Relaxed structures from a DFT study of W on Zr's site in ZrO2 (Pca21)

They can include metastable forms and reference structures, such as a clean host or a free molecule. Learned potentials proposed many of the starting structures, and made any amorphous part.

A periodic cell (O64WZr31, charge -4), relaxed in r2SCAN:
96
Lattice="10.5722 0 0 5.2861 -10.1442 0 5.2861 0 -10.1948" pbc="T T T"
Zr 18.684 -6.314 -10.172
Zr 10.673 -3.819 -10.167
W 11.373 -8.819 -10.135
Zr 13.329 -6.34 -10.04
O 14.656 -9.974 -8.964
O 19.961 -9.943 -8.996
O 11.989 -0.198 -8.953
O 17.28 -5.276 -8.888
O 11.967 -5.235 -8.874
O 14.638 -4.866 -8.871
O 9.325 -4.845 -8.876
O 6.666 -0.275 -8.906
O 16.548 -7.966 -8.397
O 5.971 -2.897 -8.365
O 8.636 -2.192 -8.37
O 13.913 -2.182 -8.357
O 8.591 -7.209 -8.315
O 11.285 -2.873 -8.333
O 11.189 -7.911 -8.172
O 13.942 -7.18 -8.221
Zr 18.379 -8.974 -7.734
Zr 12.981 -8.919 -7.737
Zr 5.092 -1.151 -7.695
Zr 10.395 -1.171 -7.67
Zr 15.726 -6.251 -7.618
Zr 10.367 -6.202 -7.597
Zr 7.74 -3.873 -7.636
Zr 13.057 -3.88 -7.612
O 14.443 -9.965 -6.446
O 9.146 -9.944 -6.417
O 6.489 -0.167 -6.386
O 11.828 -0.216 -6.416
O 6.472 -5.241 -6.318
O 11.777 -5.243 -6.326
O 9.099 -4.877 -6.307
O 14.419 -4.876 -6.318
O 7.235 -7.954 -5.938
O 15.159 -7.256 -5.821
O 9.869 -7.233 -5.777
O 7.201 -2.853 -5.841
O 12.505 -2.886 -5.793
O 4.561 -2.205 -5.833
O 9.874 -2.19 -5.835
O 12.528 -7.952 -5.732
Zr 16.046 -8.97 -5.18
Zr 8.088 -1.157 -5.158
Zr 10.731 -8.943 -5.103
Zr 10.724 -3.887 -5.053
Zr 13.384 -1.164 -5.096
Zr 8.06 -6.327 -5.02
Zr 13.418 -6.269 -5.038
Zr 5.434 -3.89 -5.039
O 9.406 -10.054 -3.914
O 14.626 -9.928 -3.909
O 12.015 -5.28 -3.788
O 6.784 -5.222 -3.763
O 9.383 -4.91 -3.772
O 14.695 -4.923 -3.755
O 6.731 -0.196 -3.845
O 11.943 -0.199 -3.844
O 6 -7.876 -3.524
O 8.633 -2.223 -3.365
O 8.68 -7.348 -3.329
O 6.005 -2.853 -3.289
O 11.271 -2.908 -3.256
O 3.334 -2.232 -3.288
O 11.268 -7.984 -3.238
O 13.946 -7.266 -3.19
Zr 13.058 -8.983 -2.576
Zr 5.116 -1.169 -2.595
Zr 10.36 -1.163 -2.595
Zr 10.337 -6.306 -2.524
Zr 7.773 -3.869 -2.483
Zr 13.051 -3.917 -2.507
Zr 5.214 -6.387 -2.363
Zr 7.562 -8.966 -2.34
O 14.302 -10.124 -1.436
O 9.192 -9.954 -1.363
O 6.378 -5.02 -1.263
O 1.164 -0.412 -1.256
O 6.465 -0.194 -1.297
O 7.002 -7.365 -1.246
O 11.741 -5.315 -1.248
O 3.805 -4.927 -1.217
O 9.088 -4.948 -1.234
O 9.807 -2.292 -0.78
O 4.536 -2.183 -0.768
O 12.499 -7.992 -0.711
O 9.781 -7.319 -0.685
O 1.93 -2.941 -0.698
O 7.188 -2.809 -0.698
O 4.598 -7.283 -0.589
Zr 10.722 -8.995 -0.042
Zr 10.73 -3.911 -0.009
Zr 2.779 -1.098 -0.044
Zr 8.125 -1.146 -0.03

A periodic cell (O128WZr63, charge -3, atomic moments summing to 1 μB), relaxed in r2SCAN:
192
Lattice="0 10.1442 10.1948 0 10.1442 -10.1948 -10.5722 10.1442 0" pbc="T T T"
O -1.2 10.399 -8.977
O -3.865 15.033 -8.931
O -6.499 15.423 -8.921
O -9.178 20.066 -8.896
O -7.222 18.115 -8.369
O -1.959 13.086 -8.313
Zr -0.174 9.029 -7.692
Zr -2.76 11.331 -7.692
Zr -5.438 14.043 -7.669
Zr -8.091 16.431 -7.638
O -1.409 10.337 -6.382
O -4.056 15.027 -6.379
O -6.706 15.398 -6.374
O -9.306 20.033 -6.339
O -5.974 13.028 -5.851
O -0.703 7.956 -5.811
O -3.319 12.329 -5.798
O -8.611 17.38 -5.791
O -3.34 17.398 -5.836
O -5.986 18.083 -5.831
O -0.685 13.095 -5.686
O -8.557 22.424 -5.644
Zr -2.458 8.971 -5.108
Zr -5.103 11.347 -5.112
Zr -7.766 14.032 -5.103
Zr -2.471 14.043 -5.096
Zr -10.405 16.407 -5.07
Zr -5.114 16.388 -5.102
Zr -7.757 19.105 -5.101
Zr -10.379 21.492 -5.143
O -6.487 10.312 -3.859
O -1.179 5.23 -3.799
O -3.848 9.962 -3.826
O -1.21 10.351 -3.841
O -9.102 15.031 -3.79
O -3.859 15.038 -3.813
O -6.488 15.39 -3.825
O -1.212 15.412 -3.82
O -9.148 20.1 -3.813
O -3.856 20.097 -3.825
O -6.506 20.484 -3.818
O -9.139 25.181 -3.799
O -1.931 7.958 -3.278
O -4.587 12.332 -3.252
O -7.185 12.994 -3.34
O -9.867 17.419 -3.264
O -4.582 17.417 -3.285
O -7.226 18.095 -3.259
O -1.921 18.073 -3.322
O -1.961 13.06 -3.221
O -9.896 22.465 -3.225
O -7.235 23.209 -3.214
Zr -5.443 8.965 -2.563
Zr -0.156 8.977 -2.571
Zr -8.127 11.303 -2.638
Zr -2.81 11.343 -2.563
Zr -0.165 14.042 -2.553
Zr -2.807 16.417 -2.553
Zr -8.106 21.489 -2.567
Zr -0.101 3.787 -2.469
Zr -2.775 6.242 -2.549
Zr -5.499 14.035 -2.509
Zr -8.078 16.379 -2.505
Zr -5.462 19.107 -2.548
O -1.581 20.31 -1.408
O -1.437 5.248 -1.266
O -4.068 9.961 -1.28
O -1.433 10.349 -1.285
O -6.713 10.371 -1.307
O -4.074 15.014 -1.258
O -6.697 15.42 -1.274
O -1.43 15.415 -1.269
O -9.37 20.121 -1.278
O -4.145 20.125 -1.267
O -6.745 20.492 -1.273
O -9.359 25.19 -1.258
O -9.394 15.091 -1.224
O -8.789 12.513 -1.107
O -0.717 2.826 -0.728
O -3.348 7.274 -0.734
O -5.997 7.98 -0.734
O -0.716 7.971 -0.736
O -3.363 12.344 -0.714
O -6.07 13.008 -0.656
O -0.711 13.047 -0.712
O -8.647 17.444 -0.717
O -3.369 17.415 -0.743
O -6.002 18.109 -0.71
O -0.705 18.082 -0.717
O -8.637 22.495 -0.716
O -3.362 22.478 -0.724
O -5.991 23.201 -0.716
O -8.634 27.584 -0.722
Zr -2.437 3.86 -0.004
Zr -5.123 6.273 -0.015
Zr -7.788 9.039 -0.027
Zr -2.482 8.974 -0.02
Zr -5.132 11.335 -0.015
Zr -2.486 14.05 -0.011
Zr -10.42 16.419 0.011
Zr -5.159 16.376 -0.01
Zr -7.772 19.118 -0.007
Zr -2.478 19.132 -0.018
Zr -10.411 21.49 -0.018
Zr -5.135 21.494 -0.01
Zr -7.767 24.201 -0.011
Zr -10.401 26.568 0.011
Zr -7.934 13.833 0.196
W -9.949 11.658 0.344
O -1.227 5.277 1.26
O -3.854 9.968 1.271
O -6.487 10.331 1.261
O -1.221 10.347 1.254
O -3.854 15.047 1.281
O -6.501 15.422 1.312
O -1.219 15.42 1.281
O -9.148 20.127 1.256
O -3.862 20.111 1.268
O -6.496 20.488 1.27
O -9.134 25.184 1.292
O -9.16 15.111 1.354
O -4.567 7.268 1.81
O -1.932 7.956 1.801
O -4.609 12.341 1.843
O -1.946 13.039 1.812
O -9.844 17.449 1.828
O -4.574 17.416 1.833
O -7.218 18.131 1.84
O -1.926 18.124 1.834
O -9.868 22.492 1.814
O -4.567 22.482 1.827
O -7.208 23.179 1.8
O -9.866 27.557 1.845
O -7.267 13.143 2.094
O -10.066 12.077 2.392
Zr -0.125 3.865 2.544
Zr -2.791 6.241 2.524
Zr -5.443 8.966 2.539
Zr -0.166 8.97 2.519
Zr -2.813 11.343 2.537
Zr -0.161 14.05 2.54
Zr -2.797 16.423 2.547
Zr -5.428 19.122 2.534
Zr -8.079 21.484 2.519
Zr -8.106 11.335 2.573
Zr -5.431 14.069 2.577
Zr -8.061 16.417 2.564
O -1.401 5.267 3.809
O -4.049 9.955 3.817
O -6.655 10.321 3.826
O -1.428 10.324 3.789
O -4.044 15.049 3.838
O -1.421 15.413 3.834
O -9.333 20.091 3.786
O -4.046 20.112 3.815
O -6.694 20.491 3.805
O -9.365 25.17 3.844
O -9.318 15.015 3.861
O -6.673 15.447 3.858
O -0.692 7.954 4.345
O -0.723 13.012 4.313
O -8.619 22.481 4.314
O -3.336 12.334 4.374
O -8.625 17.403 4.398
O -3.345 17.422 4.374
O -5.974 18.112 4.37
O -5.935 13.075 4.459
Zr -10.415 21.459 5.024
Zr -2.467 8.952 5.086
Zr -5.113 11.327 5.092
Zr -7.741 14.045 5.11
Zr -2.449 14.034 5.108
Zr -10.404 16.405 5.105
Zr -5.107 16.411 5.105
Zr -7.747 19.11 5.065
O -1.201 10.335 6.324
O -9.158 20.074 6.328
O -3.839 15.039 6.375
O -6.49 15.421 6.39
O -9.856 22.492 6.735
O -4.594 12.338 6.929
O -1.926 13.02 6.916
O -9.872 17.413 6.94
O -4.569 17.413 6.929
O -7.216 18.108 6.909
Zr -2.798 11.323 7.644
Zr -5.441 14.042 7.643
Zr -8.104 16.429 7.649
Zr -0.161 9.018 7.688
O -4.069 15.043 8.916
O -6.713 15.429 8.929
O -9.343 20.175 8.92

A periodic cell (O64WZr31, charge +2), relaxed in HSE06:
96
Lattice="10.5722 0 0 5.2861 -10.1442 0 5.2861 0 -10.1948" pbc="T T T"
W 10.759 -8.977 -10.192
Zr 16.038 -8.959 -10.173
Zr 13.39 -6.257 -10.169
Zr 10.748 -3.911 -10.182
Zr 16.004 -3.873 -10.194
Zr 8.141 -1.237 -10.151
Zr 18.593 -6.246 -10.132
O 20.103 -9.908 -9.005
O 6.751 -0.129 -8.963
O 14.71 -9.992 -8.902
O 12.01 -5.257 -8.9
O 17.29 -5.222 -8.91
O 9.375 -4.905 -8.909
O 14.644 -4.901 -8.915
O 12.091 -0.129 -8.891
O 11.227 -7.991 -8.54
O 16.573 -7.904 -8.4
O 13.918 -7.277 -8.379
O 8.627 -7.246 -8.358
O 11.307 -2.853 -8.409
O 6.025 -2.85 -8.402
O 8.667 -2.202 -8.374
O 13.953 -2.159 -8.4
Zr 13.088 -8.97 -7.645
Zr 18.32 -8.901 -7.586
Zr 10.405 -6.254 -7.631
Zr 15.68 -6.249 -7.616
Zr 7.772 -3.879 -7.62
Zr 13.049 -3.862 -7.639
Zr 5.149 -1.198 -7.634
Zr 10.448 -1.19 -7.604
O 9.129 -9.974 -6.407
O 14.412 -9.963 -6.357
O 6.484 -5.232 -6.363
O 11.769 -5.227 -6.364
O 9.14 -4.907 -6.37
O 14.401 -4.895 -6.362
O 6.498 -0.165 -6.388
O 11.763 -0.148 -6.324
O 12.455 -7.906 -5.917
O 9.833 -7.292 -5.86
O 12.487 -2.84 -5.862
O 4.568 -2.193 -5.852
O 7.184 -7.922 -5.819
O 15.124 -7.275 -5.824
O 7.207 -2.861 -5.84
O 9.851 -2.202 -5.829
Zr 10.735 -8.96 -5.1
Zr 16.004 -8.943 -5.054
Zr 13.361 -6.26 -5.097
Zr 8.095 -6.248 -5.092
Zr 5.442 -3.866 -5.094
Zr 10.74 -3.88 -5.085
Zr 8.088 -1.184 -5.092
Zr 13.377 -1.178 -5.089
O 9.364 -9.962 -3.823
O 14.646 -9.981 -3.799
O 6.71 -5.253 -3.812
O 12.022 -5.241 -3.807
O 9.366 -4.906 -3.816
O 14.656 -4.892 -3.822
O 6.719 -0.169 -3.827
O 12.022 -0.18 -3.757
O 6.021 -7.933 -3.259
O 11.312 -7.923 -3.317
O 8.643 -7.28 -3.281
O 13.963 -7.29 -3.281
O 6.016 -2.872 -3.287
O 11.306 -2.871 -3.291
O 3.376 -2.223 -3.312
O 8.653 -2.206 -3.279
Zr 5.142 -6.228 -2.609
Zr 5.117 -1.197 -2.551
Zr 10.391 -1.212 -2.557
Zr 13.043 -8.951 -2.548
Zr 7.785 -8.946 -2.538
Zr 10.41 -6.259 -2.538
Zr 7.77 -3.888 -2.539
Zr 13.061 -3.892 -2.535
O 9.095 -10.022 -1.265
O 6.487 -5.306 -1.255
O 11.753 -5.232 -1.252
O 3.844 -5.033 -1.26
O 9.127 -4.908 -1.262
O 6.494 -0.177 -1.262
O 14.462 -9.913 -1.22
O 1.07 -0.071 -1.197
O 12.503 -7.913 -0.754
O 9.812 -7.321 -0.76
O 1.912 -2.841 -0.763
O 4.563 -2.263 -0.764
O 9.841 -2.198 -0.759
O 7.217 -2.887 -0.736
O 7.163 -8.038 -0.618
O 4.652 -7.503 -0.646
Zr 8.089 -1.202 -0.003

A periodic cell (O64WZr31, charge +1, net moment 1 μB), relaxed in HSE06:
96
Lattice="10.5722 0 0 5.2861 -10.1442 0 5.2861 0 -10.1948" pbc="T T T"
Zr 16.03 -8.958 -10.184
Zr 18.645 -6.272 -10.165
Zr 13.383 -6.25 -10.181
Zr 10.748 -3.89 -10.183
Zr 16.021 -3.88 -10.191
Zr 8.115 -1.209 -10.172
Zr 13.398 -1.175 -10.19
O 6.704 -0.153 -8.951
O 14.67 -9.979 -8.909
O 20.008 -9.894 -8.94
O 12.009 -5.255 -8.904
O 17.297 -5.234 -8.92
O 9.377 -4.901 -8.911
O 14.647 -4.901 -8.918
O 12.043 -0.153 -8.905
O 11.223 -8.001 -8.518
O 16.569 -7.924 -8.396
O 13.907 -7.282 -8.388
O 8.627 -7.246 -8.36
O 6.01 -2.859 -8.392
O 11.295 -2.863 -8.388
O 8.647 -2.197 -8.382
O 13.94 -2.168 -8.389
Zr 13.07 -8.974 -7.646
Zr 18.335 -8.933 -7.622
Zr 10.399 -6.256 -7.636
Zr 15.686 -6.257 -7.632
Zr 7.763 -3.883 -7.634
Zr 13.048 -3.87 -7.637
Zr 5.127 -1.181 -7.647
Zr 10.426 -1.188 -7.623
O 9.128 -9.976 -6.379
O 14.41 -9.968 -6.362
O 6.483 -5.239 -6.368
O 11.766 -5.232 -6.37
O 9.135 -4.906 -6.371
O 14.408 -4.898 -6.365
O 6.494 -0.168 -6.383
O 11.768 -0.161 -6.347
O 12.463 -7.91 -5.912
O 9.845 -7.287 -5.852
O 7.201 -7.931 -5.828
O 15.128 -7.282 -5.841
O 7.216 -2.869 -5.831
O 12.495 -2.854 -5.848
O 4.573 -2.2 -5.843
O 9.853 -2.202 -5.832
Zr 10.739 -8.959 -5.095
Zr 16.019 -8.948 -5.077
Zr 8.092 -6.255 -5.091
Zr 13.372 -6.259 -5.102
Zr 5.447 -3.876 -5.089
Zr 10.741 -3.881 -5.089
Zr 8.094 -1.19 -5.085
Zr 13.385 -1.188 -5.089
O 9.374 -9.966 -3.817
O 14.661 -9.977 -3.803
O 6.723 -5.247 -3.813
O 12.02 -5.241 -3.817
O 9.372 -4.9 -3.817
O 14.66 -4.903 -3.814
O 6.733 -0.16 -3.823
O 12.026 -0.178 -3.782
O 6.019 -7.932 -3.287
O 11.309 -7.925 -3.309
O 8.644 -7.274 -3.278
O 13.95 -7.287 -3.303
O 6.017 -2.865 -3.284
O 11.302 -2.864 -3.289
O 3.377 -2.216 -3.297
O 8.656 -2.197 -3.269
Zr 5.134 -6.257 -2.562
Zr 7.776 -8.952 -2.545
Zr 13.06 -8.946 -2.538
Zr 10.41 -6.258 -2.542
Zr 7.769 -3.881 -2.537
Zr 13.059 -3.891 -2.543
Zr 5.126 -1.192 -2.546
Zr 10.41 -1.194 -2.542
O 9.119 -9.997 -1.267
O 6.494 -5.267 -1.261
O 11.767 -5.237 -1.266
O 3.849 -4.972 -1.261
O 9.135 -4.899 -1.263
O 6.509 -0.175 -1.268
O 14.478 -9.905 -1.22
O 1.139 -0.082 -1.231
O 12.475 -7.922 -0.751
O 9.81 -7.305 -0.753
O 1.918 -2.845 -0.76
O 7.143 -7.987 -0.679
O 4.581 -7.412 -0.724
O 7.223 -2.869 -0.724
O 4.566 -2.229 -0.748
O 9.856 -2.189 -0.742
W 5.488 -8.954 0.001

A periodic cell (O64WZr31, net moment 2 μB), relaxed in HSE06:
96
Lattice="10.5722 0 0 5.2861 -10.1442 0 5.2861 0 -10.1948" pbc="T T T"
W 10.783 -8.98 -10.161
Zr 16.023 -8.962 -10.192
Zr 13.367 -6.264 -10.186
Zr 18.68 -6.285 -10.175
Zr 10.742 -3.886 -10.18
Zr 16.024 -3.893 -10.185
Zr 8.101 -1.197 -10.186
Zr 13.397 -1.175 -10.191
O 14.644 -9.972 -8.916
O 19.943 -9.925 -8.931
O 12.017 -5.241 -8.907
O 17.299 -5.243 -8.913
O 9.377 -4.897 -8.902
O 14.653 -4.899 -8.91
O 6.689 -0.17 -8.926
O 12.009 -0.173 -8.915
O 11.285 -7.939 -8.489
O 16.57 -7.938 -8.391
O 13.926 -7.281 -8.387
O 6.001 -2.865 -8.381
O 11.289 -2.866 -8.374
O 8.639 -2.2 -8.378
O 13.932 -2.183 -8.382
O 8.634 -7.255 -8.349
Zr 13.053 -8.962 -7.645
Zr 18.334 -8.954 -7.641
Zr 10.408 -6.259 -7.64
Zr 15.694 -6.256 -7.64
Zr 7.76 -3.889 -7.634
Zr 13.051 -3.878 -7.636
Zr 5.114 -1.18 -7.645
Zr 10.408 -1.186 -7.636
O 9.127 -9.977 -6.371
O 14.411 -9.971 -6.369
O 6.483 -5.245 -6.361
O 11.771 -5.237 -6.366
O 9.131 -4.902 -6.361
O 14.412 -4.9 -6.359
O 6.487 -0.169 -6.373
O 11.771 -0.171 -6.36
O 12.479 -7.919 -5.883
O 7.209 -7.938 -5.837
O 9.856 -7.283 -5.844
O 15.133 -7.283 -5.846
O 7.215 -2.871 -5.826
O 12.499 -2.864 -5.833
O 4.57 -2.207 -5.833
O 9.858 -2.202 -5.831
Zr 10.738 -8.957 -5.088
Zr 16.025 -8.953 -5.089
Zr 8.092 -6.26 -5.087
Zr 13.383 -6.26 -5.09
Zr 5.451 -3.887 -5.079
Zr 10.738 -3.884 -5.085
Zr 8.097 -1.191 -5.087
Zr 13.385 -1.19 -5.085
O 9.378 -9.977 -3.82
O 14.663 -9.976 -3.815
O 6.737 -5.243 -3.809
O 12.021 -5.244 -3.818
O 9.379 -4.902 -3.812
O 14.667 -4.913 -3.803
O 6.737 -0.164 -3.821
O 12.018 -0.176 -3.798
O 6.014 -7.927 -3.312
O 11.303 -7.934 -3.296
O 8.655 -7.284 -3.29
O 13.94 -7.29 -3.295
O 6.012 -2.863 -3.281
O 11.299 -2.867 -3.279
O 3.37 -2.215 -3.285
O 8.654 -2.2 -3.274
Zr 13.068 -8.957 -2.535
Zr 7.753 -8.947 -2.537
Zr 5.127 -6.283 -2.514
Zr 10.41 -6.262 -2.54
Zr 7.769 -3.884 -2.535
Zr 13.057 -3.897 -2.539
Zr 5.126 -1.187 -2.545
Zr 10.417 -1.181 -2.536
O 9.132 -9.98 -1.271
O 14.463 -9.947 -1.254
O 6.488 -5.242 -1.26
O 11.771 -5.247 -1.268
O 3.847 -4.927 -1.255
O 9.13 -4.907 -1.263
O 6.507 -0.177 -1.271
O 1.204 -0.159 -1.232
O 7.17 -7.938 -0.754
O 12.481 -7.943 -0.738
O 4.558 -7.328 -0.709
O 9.831 -7.293 -0.744
O 1.927 -2.869 -0.739
O 7.214 -2.864 -0.727
O 4.567 -2.212 -0.739
O 9.856 -2.207 -0.736

A periodic cell (O64WZr31, charge -1, net moment 3 μB), relaxed in HSE06:
96
Lattice="10.5722 0 0 5.2861 -10.1442 0 5.2861 0 -10.1948" pbc="T T T"
Zr 16.014 -8.948 -10.194
Zr 18.712 -6.302 -10.185
W 10.988 -8.88 -9.997
O 19.975 -9.951 -8.965
O 14.658 -9.974 -8.932
O 12.014 -5.253 -8.903
O 17.307 -5.257 -8.916
O 9.373 -4.88 -8.909
O 14.661 -4.89 -8.909
O 6.739 -0.208 -8.873
O 12.019 -0.172 -8.926
O 16.578 -7.948 -8.378
O 13.931 -7.273 -8.393
O 6.01 -2.875 -8.382
O 11.306 -2.867 -8.394
O 8.654 -2.205 -8.391
O 13.942 -2.195 -8.362
O 8.638 -7.243 -8.343
O 11.257 -7.948 -8.166
Zr 18.368 -8.962 -7.672
Zr 5.122 -1.171 -7.665
Zr 10.415 -1.188 -7.66
Zr 13.07 -8.945 -7.614
Zr 15.708 -6.26 -7.646
Zr 10.394 -6.218 -7.601
Zr 7.762 -3.886 -7.648
Zr 13.058 -3.882 -7.63
O 9.148 -9.968 -6.387
O 14.438 -9.98 -6.386
O 6.485 -5.251 -6.363
O 9.124 -4.894 -6.353
O 14.424 -4.901 -6.359
O 6.504 -0.182 -6.355
O 11.795 -0.183 -6.386
O 11.78 -5.232 -6.346
O 15.15 -7.284 -5.852
O 9.867 -2.208 -5.86
O 7.235 -7.953 -5.845
O 12.538 -7.959 -5.774
O 9.868 -7.251 -5.778
O 7.217 -2.875 -5.837
O 12.505 -2.867 -5.83
O 4.577 -2.204 -5.833
Zr 10.75 -8.952 -5.099
Zr 16.04 -8.967 -5.117
Zr 8.092 -6.272 -5.076
Zr 13.403 -6.259 -5.068
Zr 5.455 -3.887 -5.082
Zr 10.738 -3.867 -5.064
Zr 8.104 -1.194 -5.1
Zr 13.394 -1.186 -5.104
O 14.669 -9.971 -3.857
O 9.371 -9.972 -3.834
O 6.747 -5.235 -3.812
O 12.029 -5.246 -3.812
O 9.386 -4.912 -3.812
O 14.677 -4.917 -3.803
O 6.729 -0.189 -3.817
O 12.012 -0.182 -3.834
O 11.277 -7.951 -3.279
O 6.014 -7.934 -3.332
O 8.643 -7.277 -3.267
O 13.939 -7.281 -3.268
O 6.006 -2.865 -3.287
O 11.294 -2.873 -3.272
O 3.361 -2.21 -3.295
O 8.665 -2.238 -3.339
Zr 7.741 -8.967 -2.553
Zr 7.774 -3.878 -2.55
Zr 5.118 -1.182 -2.552
Zr 13.051 -8.978 -2.544
Zr 5.132 -6.309 -2.492
Zr 10.419 -6.268 -2.545
Zr 13.06 -3.891 -2.536
Zr 10.399 -1.16 -2.518
O 14.264 -10.142 -1.399
O 9.11 -9.971 -1.281
O 11.789 -5.254 -1.274
O 6.501 -5.231 -1.262
O 3.856 -4.912 -1.26
O 9.143 -4.893 -1.271
O 1.196 -0.17 -1.275
O 6.419 -0.162 -1.266
O 7.254 -7.893 -0.777
O 7.208 -2.864 -0.751
O 12.512 -7.961 -0.726
O 4.608 -7.293 -0.707
O 9.875 -7.257 -0.728
O 1.938 -2.875 -0.737
O 4.56 -2.211 -0.747
O 9.865 -2.237 -0.731
Zr 8.106 -6.23 -0.001
Zr 5.452 -3.884 0
Zr 10.755 -3.896 0.001
Zr 2.804 -1.181 -0.01
Zr 8.098 -1.184 -0.004

A periodic cell (O64WZr31, charge -2, net moment 2 μB), relaxed in HSE06:
96
Lattice="10.5722 0 0 5.2861 -10.1442 0 5.2861 0 -10.1948" pbc="T T T"
Zr 18.724 -6.308 -10.177
Zr 10.727 -3.869 -10.189
Zr 16.032 -3.904 -10.187
Zr 13.364 -6.31 -10.15
W 11.189 -8.836 -9.931
O 14.669 -9.997 -8.971
O 20.002 -9.941 -8.984
O 11.995 -5.279 -8.884
O 17.304 -5.267 -8.916
O 9.363 -4.87 -8.903
O 14.651 -4.876 -8.902
O 6.684 -0.328 -8.865
O 12.029 -0.173 -8.942
O 16.567 -7.96 -8.373
O 5.991 -2.914 -8.36
O 11.31 -2.878 -8.387
O 8.657 -2.215 -8.399
O 13.937 -2.195 -8.358
O 8.612 -7.22 -8.324
O 13.941 -7.208 -8.327
O 11.142 -8.003 -8.022
Zr 18.385 -8.966 -7.692
Zr 13 -8.927 -7.7
Zr 5.113 -1.173 -7.671
Zr 10.409 -1.188 -7.671
Zr 15.712 -6.253 -7.64
Zr 10.378 -6.205 -7.58
Zr 7.756 -3.878 -7.649
Zr 13.061 -3.897 -7.632
O 9.157 -9.967 -6.402
O 14.455 -9.99 -6.429
O 6.51 -0.184 -6.356
O 11.816 -0.199 -6.412
O 6.49 -5.252 -6.345
O 11.783 -5.231 -6.334
O 9.122 -4.888 -6.345
O 14.43 -4.892 -6.343
O 7.247 -7.966 -5.862
O 9.874 -2.211 -5.864
O 15.162 -7.274 -5.841
O 7.221 -2.872 -5.834
O 12.511 -2.875 -5.827
O 4.58 -2.209 -5.817
O 12.544 -7.947 -5.729
O 9.864 -7.225 -5.745
Zr 16.029 -8.98 -5.17
Zr 10.768 -8.936 -5.121
Zr 8.085 -6.276 -5.074
Zr 5.46 -3.893 -5.061
Zr 10.743 -3.866 -5.055
Zr 8.109 -1.174 -5.128
Zr 13.402 -1.193 -5.123
Zr 13.423 -6.264 -5.046
O 9.372 -9.977 -3.865
O 14.663 -9.966 -3.884
O 11.997 -0.207 -3.858
O 6.771 -5.232 -3.788
O 12.04 -5.246 -3.798
O 9.395 -4.908 -3.801
O 14.708 -4.933 -3.778
O 6.727 -0.189 -3.827
O 6.001 -7.941 -3.413
O 11.269 -7.955 -3.257
O 8.655 -7.283 -3.294
O 6.011 -2.858 -3.278
O 11.295 -2.875 -3.266
O 3.358 -2.213 -3.298
O 8.668 -2.233 -3.346
O 13.95 -7.276 -3.217
Zr 7.733 -8.973 -2.621
Zr 13.046 -8.98 -2.557
Zr 5.116 -1.176 -2.568
Zr 10.405 -6.267 -2.535
Zr 7.784 -3.872 -2.524
Zr 13.068 -3.893 -2.52
Zr 10.394 -1.154 -2.527
Zr 5.181 -6.354 -2.441
O 8.973 -0.008 -1.429
O 9.104 -9.947 -1.317
O 11.776 -5.256 -1.266
O 9.122 -4.921 -1.256
O 6.417 -0.161 -1.279
O 1.194 -0.124 -1.279
O 6.481 -5.182 -1.245
O 3.847 -4.921 -1.247
O 7.163 -7.778 -1.021
O 4.553 -2.203 -0.761
O 12.523 -7.966 -0.719
O 9.853 -7.275 -0.703
O 1.93 -2.865 -0.736
O 7.21 -2.841 -0.737
O 9.867 -2.242 -0.743
O 4.659 -7.279 -0.629
Zr 10.734 -8.96 -0.007
Zr 8.118 -1.168 -0.007
Zr 2.797 -1.141 -0.024

A periodic cell (O64WZr31, charge -3, net moment 1 μB), relaxed in HSE06:
96
Lattice="10.5722 0 0 5.2861 -10.1442 0 5.2861 0 -10.1948" pbc="T T T"
Zr 13.204 -6.438 -9.998
W 11.033 -8.463 -9.733
O 14.631 -9.951 -8.974
O 19.933 -9.842 -8.979
O 9.354 -4.854 -8.953
O 11.994 -0.153 -8.967
O 6.677 -0.128 -8.958
O 17.292 -5.235 -8.916
O 12.015 -5.136 -8.856
O 14.654 -4.868 -8.886
O 16.533 -7.943 -8.367
O 6.002 -2.841 -8.376
O 11.306 -2.821 -8.391
O 8.631 -2.172 -8.389
O 13.947 -2.13 -8.373
O 8.595 -7.196 -8.32
O 13.88 -7.151 -8.138
Zr 18.356 -8.95 -7.705
O 11.068 -8.252 -7.687
Zr 10.452 -6.287 -7.671
Zr 7.775 -3.867 -7.663
Zr 10.399 -1.159 -7.691
Zr 5.14 -1.095 -7.721
Zr 13.027 -8.942 -7.627
Zr 15.717 -6.22 -7.627
Zr 13.096 -3.842 -7.632
O 9.166 -9.955 -6.412
O 14.485 -9.975 -6.412
O 11.832 -5.27 -6.352
O 6.516 -5.239 -6.358
O 9.162 -4.883 -6.396
O 6.569 -0.267 -6.361
O 11.826 -0.188 -6.443
O 14.463 -4.847 -6.344
O 7.256 -7.956 -5.86
O 9.886 -2.21 -5.863
O 15.197 -7.227 -5.794
O 7.25 -2.902 -5.815
O 12.514 -2.877 -5.824
O 4.595 -2.189 -5.849
O 9.885 -7.192 -5.692
O 12.605 -8.01 -5.632
Zr 16.04 -8.968 -5.168
Zr 10.778 -8.93 -5.165
Zr 8.111 -6.26 -5.095
Zr 13.423 -6.241 -5.074
Zr 5.471 -3.863 -5.08
Zr 10.747 -3.905 -5.095
Zr 8.127 -1.192 -5.112
Zr 13.417 -1.179 -5.144
O 9.377 -9.972 -3.884
O 14.665 -9.966 -3.883
O 11.999 -0.177 -3.924
O 6.753 -5.239 -3.793
O 12.026 -5.243 -3.812
O 9.382 -4.913 -3.829
O 14.686 -4.909 -3.807
O 6.726 -0.184 -3.835
O 5.984 -7.953 -3.394
O 8.612 -7.27 -3.258
O 5.994 -2.856 -3.281
O 11.282 -2.884 -3.276
O 3.354 -2.202 -3.313
O 8.651 -2.244 -3.328
O 11.235 -7.966 -3.221
O 13.925 -7.244 -3.231
Zr 7.705 -9.002 -2.607
Zr 13.041 -8.955 -2.574
Zr 5.124 -1.16 -2.582
Zr 5.155 -6.313 -2.511
Zr 10.343 -6.275 -2.507
Zr 7.789 -3.896 -2.509
Zr 13.045 -3.882 -2.541
Zr 10.405 -1.158 -2.528
O 14.285 -10.118 -1.434
O 1.347 -0.339 -1.409
O 9.143 -9.924 -1.317
O 11.774 -5.286 -1.265
O 3.842 -4.902 -1.282
O 9.149 -4.868 -1.279
O 6.442 -0.158 -1.296
O 6.453 -5.215 -1.23
O 7.052 -7.894 -0.963
O 4.559 -7.306 -0.751
O 4.547 -2.179 -0.764
O 12.488 -7.943 -0.713
O 1.945 -2.928 -0.709
O 7.209 -2.829 -0.747
O 9.873 -2.208 -0.721
O 9.759 -7.274 -0.644
Zr 2.764 -1.143 -0.066
Zr 10.72 -8.95 -0.032
Zr 13.413 -6.257 -0.006
Zr 5.444 -3.852 0.001
Zr 10.714 -3.916 -0.006
Zr 8.114 -1.135 -0.035
